Relaxed structures: Mn2Zr2CSi2

In Mn2Zr2CSi2, every Zr atom was replaced by Ti, Hf or Ta. Each began in the structure of Mn2Zr2CSi2, and the atoms and the lattice relaxed within its symmetry.

Mn2Zr2CSi2 (I4/mmm), spin-polarized, relaxed in LDA (VASP):
{"group": "I4/mmm", "cell": {"a": 3.75, "c": 13.326}, "sites": [["C", "2a", 0, 0, 0], ["Mn", "4c", 0, 0.5, 0], ["Si", "4e", 0, 0, 0.3812], ["Zr", "4e", 0, 0, 0.1721]]}

Mn2Zr2CSi2 (I4/mmm), spin-polarized, relaxed in HSEsol (our DFT code) (doubtful):
{"group": "I4/mmm", "cell": {"a": 3.906, "c": 13.758}, "sites": [["C", "2a", 0, 0, 0], ["Mn", "4c", 0, 0.5, 0], ["Si", "4e", 0, 0, 0.3662], ["Zr", "4e", 0, 0, 0.1661]]}

Mn2Zr2CSi2 (I4/mmm), spin-polarized, relaxed in HSE06 (our DFT code) (doubtful):
{"group": "I4/mmm", "cell": {"a": 3.945, "c": 13.893}, "sites": [["C", "2a", 0, 0, 0], ["Mn", "4c", 0, 0.5, 0], ["Si", "4e", 0, 0, 0.3642], ["Zr", "4e", 0, 0, 0.1654]]}

Mn2Ti2CSi2 (I4/mmm), spin-polarized, relaxed in r2SCAN (our DFT code) (doubtful):
{"group": "I4/mmm", "cell": {"a": 3.703, "c": 13.018}, "sites": [["C", "2a", 0, 0, 0], ["Mn", "4c", 0, 0.5, 0], ["Si", "4e", 0, 0, 0.3666], ["Ti", "4e", 0, 0, 0.1692]]}

Mn2Ti2CSi2 (I4/mmm), spin-polarized, relaxed in HSE06 (our DFT code) (doubtful):
{"group": "I4/mmm", "cell": {"a": 3.871, "c": 13.068}, "sites": [["C", "2a", 0, 0, 0], ["Mn", "4c", 0, 0.5, 0], ["Si", "4e", 0, 0, 0.3578], ["Ti", "4e", 0, 0, 0.1618]]}

Mn2Hf2CSi2 (I4/mmm), spin-polarized, relaxed in r2SCAN (our DFT code) (doubtful):
{"group": "I4/mmm", "cell": {"a": 3.762, "c": 13.498}, "sites": [["C", "2a", 0, 0, 0], ["Hf", "4e", 0, 0, 0.1723], ["Mn", "4c", 0, 0.5, 0], ["Si", "4e", 0, 0, 0.3752]]}

Mn2Hf2CSi2 (I4/mmm), spin-polarized, relaxed in HSE06 (our DFT code) (doubtful):
{"group": "I4/mmm", "cell": {"a": 3.932, "c": 13.754}, "sites": [["C", "2a", 0, 0, 0], ["Hf", "4e", 0, 0, 0.1658], ["Mn", "4c", 0, 0.5, 0], ["Si", "4e", 0, 0, 0.3633]]}

Mn2Ta2CSi2 (I4/mmm), spin-polarized, relaxed in LDA (VASP):
{"group": "I4/mmm", "cell": {"a": 3.68, "c": 12.721}, "sites": [["C", "2a", 0, 0, 0], ["Mn", "4c", 0, 0.5, 0], ["Si", "4e", 0, 0, 0.3762], ["Ta", "4e", 0, 0, 0.1731]]}

Mn2Ta2CSi2 (I4/mmm), spin-polarized, relaxed in r2SCAN (our DFT code) (doubtful):
{"group": "I4/mmm", "cell": {"a": 3.728, "c": 12.912}, "sites": [["C", "2a", 0, 0, 0], ["Mn", "4c", 0, 0.5, 0], ["Si", "4e", 0, 0, 0.3706], ["Ta", "4e", 0, 0, 0.1707]]}

Mn2Ta2CSi2 (I4/mmm), spin-polarized, relaxed in HSEsol (our DFT code) (doubtful):
{"group": "I4/mmm", "cell": {"a": 3.701, "c": 12.831}, "sites": [["C", "2a", 0, 0, 0], ["Mn", "4c", 0, 0.5, 0], ["Si", "4e", 0, 0, 0.3709], ["Ta", "4e", 0, 0, 0.1704]]}

Mn2Ta2CSi2 (I4/mmm), spin-polarized, relaxed in HSE06 (our DFT code) (doubtful):
{"group": "I4/mmm", "cell": {"a": 3.828, "c": 13.168}, "sites": [["C", "2a", 0, 0, 0], ["Mn", "4c", 0, 0.5, 0], ["Si", "4e", 0, 0, 0.3609], ["Ta", "4e", 0, 0, 0.1649]]}

Mn2Ti2CSi2 (I4/mmm), held on the lattice of Mn2Zr2CSi2, spin-polarized, relaxed in PBEsol (our DFT code):
{"group": "I4/mmm", "cell": {"a": 3.763, "c": 13.436}, "sites": [["C", "2a", 0, 0, 0], ["Mn", "4c", 0, 0.5, 0], ["Si", "4e", 0, 0, 0.3716], ["Ti", "4e", 0, 0, 0.166]]}

Mn2Ti2CSi2 (I4/mmm), held on the lattice of Mn2Zr2CSi2, spin-polarized, relaxed in r2SCAN (our DFT code) (doubtful):
{"group": "I4/mmm", "cell": {"a": 3.782, "c": 13.747}, "sites": [["C", "2a", 0, 0, 0], ["Mn", "4c", 0, 0.5, 0], ["Si", "4e", 0, 0, 0.3624], ["Ti", "4e", 0, 0, 0.1621]]}

Mn2Ti2CSi2 (I4/mmm), held on the lattice of Mn2Zr2CSi2, spin-polarized, relaxed in HSE06 (our DFT code) (doubtful):
{"group": "I4/mmm", "cell": {"a": 3.945, "c": 13.891}, "sites": [["C", "2a", 0, 0, 0], ["Mn", "4c", 0, 0.5, 0], ["Si", "4e", 0, 0, 0.3547], ["Ti", "4e", 0, 0, 0.1564]]}
